Computed properties of TiMoPt2Ni2 (C2/m)

The starting structure is that of VNi2 (Immm), with V replaced by equal parts of Ti and Mo and half of the Ni replaced by Pt in one ordered arrangement.

GPAW relaxed the cell in PBE, with GPAW's PBE PAW data sets, plane waves to 600 eV, Gaussian smearing of 0.1 eV.

Computing times, on virtual CPUs of a shared server
Method | k-points | One run
PBE (GPAW) | 14×14×14 | 17 min on 8 CPUs
One run is the wall time to compute the 6-atom cell from scratch, at fixed geometry with those k-points, plus any analysis of its bands, orbitals and charges, which differs between methods.

The density of states is a broadened average over interpolated bands, and can be 20% or more from the value at the Fermi level itself. The properties listed below are for a state with no moment on Ni.

Formation energy (eV/atom): PBE gives −0.445
Volume per atom (Å³): PBE gives 14.06
Density of states at E_F (states/eV per atom): PBE gives 0.80

It has no band gap in PBE. The machine-learned potential SevenNet-l3i5 has no result, as its cell changes shape by over a third as it relaxes. The force field EAM has no result, as it relaxes the parent to another structure.

The crystal is monoclinic (C2/m). Its primitive cell in POSCAR format:
TiMoPt2Ni2
1.0
0.8278 -2.6336 0
-4.6064 -0.001 0.0013
-1.7174 0.9071 -6.9549
Ti Ni Mo Pt
1 2 1 2
Direct
0 0.5 0.5
0.3292 0.5067 0.1518
0.6708 0.4933 0.8482
0 0 0
0.6638 0.0028 0.3247
0.3362 0.9972 0.6753